Relaxed structures: MoFe4

Films of MoFe4 were cut with (001) or (101) faces. Each has the bulk's composition, and bare surfaces. Indices refer to the conventional cell of the ordered crystal (I4/mmm). On the cubic axes of the simpler crystal in which Fe and Mo aren't told apart, (001) is of the type {100} and (101) is of the type {510}. The in-plane lattice was held at the bulk's, and all atoms relaxed.

MoFe4 (I4/mmm), spin-polarized, relaxed in r2SCAN (VASP) (doubtful):
{"group": "I4/mmm", "cell": {"a": 2.906, "c": 14.656}, "sites": [["Fe", "4e", 0, 0, 0.2017], ["Fe", "4e", 0, 0, 0.3928], ["Mo", "2a", 0, 0, 0]]}

MoFe4 (I4/mmm), spin-polarized, relaxed in PBEsol (VASP):
{"group": "I4/mmm", "cell": {"a": 2.857, "c": 14.469}, "sites": [["Fe", "4e", 0, 0, 0.2017], ["Fe", "4e", 0, 0, 0.392], ["Mo", "2a", 0, 0, 0]]}

The (001) surface of MoFe4 (I4/mmm), 14.5 Å film, spin-polarized, relaxed in r2SCAN (VASP):
10
Lattice="2.9054 0 0 0 2.9054 0 0 0 26.0713" pbc="T T F"
Fe 1.453 1.453 6.38
Fe 0 0 7.697
Mo 1.453 1.453 9.358
Fe 0 0 10.933
Fe 1.453 1.453 12.319
Fe 0 0 13.752
Fe 1.453 1.453 15.139
Mo 0 0 16.713
Fe 1.453 1.453 18.374
Fe 0 0 19.691

The (001) surface of MoFe4 (I4/mmm), 14.5 Å film, spin-polarized, relaxed in PBEsol (VASP):
10
Lattice="2.8569 0 0 0 2.8569 0 0 0 26.0713" pbc="T T F"
Fe 1.428 1.428 6.521
Fe 0 0 7.829
Mo 1.428 1.428 9.409
Fe 0 0 10.985
Fe 1.428 1.428 12.336
Fe 0 0 13.735
Fe 1.428 1.428 15.086
Mo 0 0 16.662
Fe 1.428 1.428 18.242
Fe 0 0 19.551

The (101) surface of MoFe4 (I4/mmm), 8.4 Å film, spin-polarized, relaxed in r2SCAN (VASP) (doubtful):
15
Lattice="2.9054 0 0 -1.4527 7.4725 0 0 0 20.8034" pbc="T T F"
Fe 1.453 1.303 6.532
Fe 1.453 4.062 7.044
Mo 1.453 6.921 7.565
Fe 0 2.356 8.126
Fe 0 5.084 8.649
Fe 1.453 0.696 9.282
Fe 1.453 3.455 9.845
Mo 1.453 6.351 10.402
Fe 0 1.775 10.959
Fe 0 4.533 11.522
Fe 1.453 0.145 12.154
Fe 1.453 2.873 12.677
Mo 1.453 5.78 13.238
Fe 0 1.167 13.759
Fe 0 3.926 14.271

The (101) surface of MoFe4 (I4/mmm), 8.4 Å film, spin-polarized, relaxed in PBEsol (VASP):
15
Lattice="2.8569 0 0 -1.4285 7.3743 0 0 0 20.8034" pbc="T T F"
Fe 1.428 1.248 6.626
Fe 1.428 3.949 7.115
Mo 1.428 6.828 7.643
Fe 0 2.319 8.176
Fe 0 4.986 8.67
Fe 1.428 0.692 9.322
Fe 1.428 3.401 9.86
Mo 1.428 6.267 10.402
Fe 0 1.759 10.943
Fe 0 4.468 11.482
Fe 1.428 0.174 12.133
Fe 1.428 2.842 12.627
Mo 1.428 5.707 13.161
Fe 0 1.211 13.689
Fe 0 3.913 14.178
